Computed properties of AcLaS4 (Cm)

The starting structure is a calculated one from the Alexandria database (agm005938859).

Structure relaxed by HSE06 in our DFT code. Also run on that structure: the hybrid HISS+SOC (our DFT code). Relaxed separately: r2SCAN (our DFT code) and the machine-learned potential PET-OMat-S.

Computing times, on virtual CPUs of a shared AMD EPYC server
Method | k-points | One run
HSE06 (our DFT code) | 6×6×4 | 2.5 min on 4 CPUs
HSE06 (VASP) | 3×3×2 | not given
r2SCAN (our DFT code) | 6×6×4 | 1.7 min on 1 CPU
SCAN (VASP) | 6×6×4 | not given
v2-sregTM (VASP) | 6×6×4 | not given
HISS+SOC (our DFT code) | 4×4×2 | 11 min on 4 CPUs
PET-OMat-S | n/a | under 1 s on 1 CPU
One run is the wall time to compute the 6-atom cell from scratch, at fixed geometry with those k-points, plus any analysis of its bands, orbitals and charges, which differs between methods. Semilocal runs correct the energies, forces and stresses of HSE06 (VASP) for a coarse k-mesh, and a single run's time leaves them out.

The formation energy's elemental references include the S8 molecule. HISS is a doubly range-separated hybrid on PBE, with exact exchange only at middle range.

Property | Method and value
Band gap (eV) | HSE06 gives 2.97, r2SCAN gives 2.33, HISS+SOC gives 3.44
Formation energy (eV/atom) | HSE06 gives −2.050, r2SCAN gives −2.142, PET-OMat-S gives −1.848
Volume per atom (Å³) | HSE06 gives 27.05, r2SCAN gives 27.30, PET-OMat-S gives 27.22
Bulk modulus (GPa) | PET-OMat-S gives 58
Harmonic-mean electron mass (m_e) | r2SCAN gives 0.623
Harmonic-mean hole mass (m_e) | r2SCAN gives 0.72
Shear modulus (GPa) | PET-OMat-S gives 22
Debye temperature from elasticity (K) | PET-OMat-S gives 232
Highest TO phonon at Γ (cm⁻¹) | PET-OMat-S gives 397

In HSE06 the gap is indirect; the conduction edge is mainly S p and La d.

At 0 K, PBEsol in our DFT code finds no imaginary vibration at the zone centre.

Monoclinic, Cm (No. 8), with a = 8.216 Å, b = 5.147 Å, c = 7.757 Å, β = 98.3°
S 2a (0.044, 0, 0.374), 2a (0.355, 0, 0.076), 2a (0.612, 0, 0.828), 2a (0.787, 0, 0.654)
La 2a (0.002, 0, 0.001)
Ac 2a (0.403, 0, 0.467)

Ac has 8 S at 2.93 to 3.28 Å; La has 8 S at 2.86 to 3.29 Å.